Relaxed structures: CsK3S2

In CsK3S2, every Cs atom was replaced by Li, Na or Rb. Each began in the structure of CsK3S2, and the atoms and the lattice relaxed within its symmetry.

CsK3S2 (P-4m2), relaxed in GAM (VASP):
{"group": "P-4m2", "cell": {"a": 5.461, "c": 7.729}, "sites": [["Cs", "1a", 0, 0, 0], ["K", "1b", 0.5, 0.5, 0], ["K", "1c", 0.5, 0.5, 0.5], ["K", "1d", 0, 0, 0.5], ["S", "2g", 0, 0.5, 0.2664]]}

CsK3S2 (P-4m2), relaxed in AM05 (SIESTA):
{"group": "P-4m2", "cell": {"a": 5.336, "c": 7.556}, "sites": [["Cs", "1a", 0, 0, 0], ["K", "1b", 0.5, 0.5, 0], ["K", "1c", 0.5, 0.5, 0.5], ["K", "1d", 0, 0, 0.5], ["S", "2g", 0, 0.5, 0.2637]]}

LiK3S2 (P-4m2), unstable to distortion according to a learned potential, relaxed in PBEsol (Quantum ESPRESSO):
{"group": "P-4m2", "cell": {"a": 4.971, "c": 7.003}, "sites": [["K", "1b", 0.5, 0.5, 0], ["K", "1c", 0.5, 0.5, 0.5], ["K", "1d", 0, 0, 0.5], ["Li", "1a", 0, 0, 0], ["S", "2g", 0, 0.5, 0.2295]]}

LiK3S2 (P-4m2), unstable to distortion according to a learned potential, relaxed in r2SCAN (VASP):
{"group": "P-4m2", "cell": {"a": 5.031, "c": 7.097}, "sites": [["K", "1b", 0.5, 0.5, 0], ["K", "1c", 0.5, 0.5, 0.5], ["K", "1d", 0, 0, 0.5], ["Li", "1a", 0, 0, 0], ["S", "2g", 0, 0.5, 0.2295]]}

LiK3S2 (P-4m2), unstable to distortion according to a learned potential, relaxed in GAM (VASP):
{"group": "P-4m2", "cell": {"a": 5.086, "c": 7.182}, "sites": [["K", "1b", 0.5, 0.5, 0], ["K", "1c", 0.5, 0.5, 0.5], ["K", "1d", 0, 0, 0.5], ["Li", "1a", 0, 0, 0], ["S", "2g", 0, 0.5, 0.2309]]}

LiK3S2 (P-4m2), unstable to distortion according to a learned potential, relaxed in AM05 (SIESTA):
{"group": "P-4m2", "cell": {"a": 5.02, "c": 7.081}, "sites": [["K", "1b", 0.5, 0.5, 0], ["K", "1c", 0.5, 0.5, 0.5], ["K", "1d", 0, 0, 0.5], ["Li", "1a", 0, 0, 0], ["S", "2g", 0, 0.5, 0.2308]]}

NaK3S2 (P-4m2), relaxed in PBEsol (Quantum ESPRESSO):
{"group": "P-4m2", "cell": {"a": 5.05, "c": 7.133}, "sites": [["K", "1b", 0.5, 0.5, 0], ["K", "1c", 0.5, 0.5, 0.5], ["K", "1d", 0, 0, 0.5], ["Na", "1a", 0, 0, 0], ["S", "2g", 0, 0.5, 0.238]]}

NaK3S2 (P-4m2), relaxed in GAM (VASP):
{"group": "P-4m2", "cell": {"a": 5.162, "c": 7.296}, "sites": [["K", "1b", 0.5, 0.5, 0], ["K", "1c", 0.5, 0.5, 0.5], ["K", "1d", 0, 0, 0.5], ["Na", "1a", 0, 0, 0], ["S", "2g", 0, 0.5, 0.2383]]}

NaK3S2 (P-4m2), relaxed in AM05 (SIESTA):
{"group": "P-4m2", "cell": {"a": 5.097, "c": 7.204}, "sites": [["K", "1b", 0.5, 0.5, 0], ["K", "1c", 0.5, 0.5, 0.5], ["K", "1d", 0, 0, 0.5], ["Na", "1a", 0, 0, 0], ["S", "2g", 0, 0.5, 0.2387]]}

RbK3S2 (P-4m2), relaxed in HSE06 (VASP):
{"group": "P-4m2", "cell": {"a": 5.319, "c": 7.521}, "sites": [["K", "1b", 0.5, 0.5, 0], ["K", "1c", 0.5, 0.5, 0.5], ["K", "1d", 0, 0, 0.5], ["Rb", "1a", 0, 0, 0], ["S", "2g", 0, 0.5, 0.2566]]}

RbK3S2 (P-4m2), relaxed in PBEsol (Quantum ESPRESSO):
{"group": "P-4m2", "cell": {"a": 5.238, "c": 7.407}, "sites": [["K", "1b", 0.5, 0.5, 0], ["K", "1c", 0.5, 0.5, 0.5], ["K", "1d", 0, 0, 0.5], ["Rb", "1a", 0, 0, 0], ["S", "2g", 0, 0.5, 0.2566]]}

RbK3S2 (P-4m2), relaxed in GAM (VASP):
{"group": "P-4m2", "cell": {"a": 5.361, "c": 7.58}, "sites": [["K", "1b", 0.5, 0.5, 0], ["K", "1c", 0.5, 0.5, 0.5], ["K", "1d", 0, 0, 0.5], ["Rb", "1a", 0, 0, 0], ["S", "2g", 0, 0.5, 0.257]]}

RbK3S2 (P-4m2), relaxed in AM05 (SIESTA):
{"group": "P-4m2", "cell": {"a": 5.268, "c": 7.452}, "sites": [["K", "1b", 0.5, 0.5, 0], ["K", "1c", 0.5, 0.5, 0.5], ["K", "1d", 0, 0, 0.5], ["Rb", "1a", 0, 0, 0], ["S", "2g", 0, 0.5, 0.2562]]}

RbK3S2 (P-4m2), held on the lattice of CsK3S2, relaxed in HSE06 (VASP):
{"group": "P-4m2", "cell": {"a": 5.403, "c": 7.644}, "sites": [["K", "1b", 0.5, 0.5, 0], ["K", "1c", 0.5, 0.5, 0.5], ["K", "1d", 0, 0, 0.5], ["Rb", "1a", 0, 0, 0], ["S", "2g", 0, 0.5, 0.2563]]}

RbK3S2 (P-4m2), held on the lattice of CsK3S2, relaxed in PBEsol (Quantum ESPRESSO):
{"group": "P-4m2", "cell": {"a": 5.312, "c": 7.512}, "sites": [["K", "1b", 0.5, 0.5, 0], ["K", "1c", 0.5, 0.5, 0.5], ["K", "1d", 0, 0, 0.5], ["Rb", "1a", 0, 0, 0], ["S", "2g", 0, 0.5, 0.2564]]}

RbK3S2 (P-4m2), held on the lattice of CsK3S2, relaxed in r2SCAN (VASP):
{"group": "P-4m2", "cell": {"a": 5.395, "c": 7.629}, "sites": [["K", "1b", 0.5, 0.5, 0], ["K", "1c", 0.5, 0.5, 0.5], ["K", "1d", 0, 0, 0.5], ["Rb", "1a", 0, 0, 0], ["S", "2g", 0, 0.5, 0.257]]}

RbK3S2 (P-4m2), held on the lattice of CsK3S2, relaxed in GAM (VASP):
{"group": "P-4m2", "cell": {"a": 5.462, "c": 7.729}, "sites": [["K", "1b", 0.5, 0.5, 0], ["K", "1c", 0.5, 0.5, 0.5], ["K", "1d", 0, 0, 0.5], ["Rb", "1a", 0, 0, 0], ["S", "2g", 0, 0.5, 0.2566]]}

RbK3S2 (P-4m2), held on the lattice of CsK3S2, relaxed in AM05 (SIESTA):
{"group": "P-4m2", "cell": {"a": 5.336, "c": 7.556}, "sites": [["K", "1b", 0.5, 0.5, 0], ["K", "1c", 0.5, 0.5, 0.5], ["K", "1d", 0, 0, 0.5], ["Rb", "1a", 0, 0, 0], ["S", "2g", 0, 0.5, 0.2561]]}
